Relaxed structures: SiO2

In SiO2, every Si atom was replaced by C or Ti. Each began in the structure of SiO2, and the atoms and the lattice relaxed within its symmetry.

CO2 (Ibam), unstable to distortion according to a learned potential, relaxed in PBEsol (our DFT code):
{"group": "Ibam", "cell": {"a": 4.136, "b": 9.069, "c": 7.516}, "sites": [["C", "4a", 0, 0, 0.25], ["C", "8j", 0.2278, 0.167, 0.5], ["O", "8j", 0.0699, 0.2993, 0.5], ["O", "16k", 0.2157, 0.0858, 0.3449]]}

CO2 (Ibam), unstable to distortion according to a learned potential, relaxed in r2SCAN (our DFT code):
{"group": "Ibam", "cell": {"a": 4.127, "b": 9.045, "c": 7.507}, "sites": [["C", "4a", 0, 0, 0.25], ["C", "8j", 0.2286, 0.1671, 0.5], ["O", "8j", 0.072, 0.2997, 0.5], ["O", "16k", 0.2155, 0.086, 0.3448]]}

CO2 (Ibam), unstable to distortion according to a learned potential, relaxed in r2SCAN-L (VASP):
{"group": "Ibam", "cell": {"a": 4.143, "b": 9.1, "c": 7.551}, "sites": [["C", "4a", 0, 0, 0.25], ["C", "8j", 0.2282, 0.1669, 0.5], ["O", "8j", 0.0742, 0.3005, 0.5], ["O", "16k", 0.2179, 0.0861, 0.3442]]}

TiO2 (Ibam), relaxed in PBEsol (our DFT code) (doubtful):
{"group": "Ibam", "cell": {"a": 5.681, "b": 12.272, "c": 10.073}, "sites": [["O", "8j", 0.036, 0.2811, 0.5], ["O", "16k", 0.1811, 0.0852, 0.3546], ["Ti", "4a", 0, 0, 0.25], ["Ti", "8j", 0.2368, 0.1674, 0.5]]}

TiO2 (Ibam), relaxed in r2SCAN (our DFT code):
{"group": "Ibam", "cell": {"a": 5.304, "b": 11.916, "c": 10.054}, "sites": [["O", "8j", 0.1193, 0.2995, 0.5], ["O", "16k", 0.1973, 0.0875, 0.3539], ["Ti", "4a", 0, 0, 0.25], ["Ti", "8j", 0.2152, 0.3335, 0]]}

TiO2 (Ibam), relaxed in r2SCAN-L (VASP) (doubtful: it relaxed to a cell whose proportions differ from the given one's by over 8%):
{"group": "Ibam", "cell": {"a": 5.155, "b": 11.812, "c": 10.052}, "sites": [["O", "8j", 0.1509, 0.3052, 0.5], ["O", "16k", 0.2061, 0.0882, 0.3532], ["Ti", "4a", 0, 0, 0.25], ["Ti", "8j", 0.1972, 0.334, 0]]}
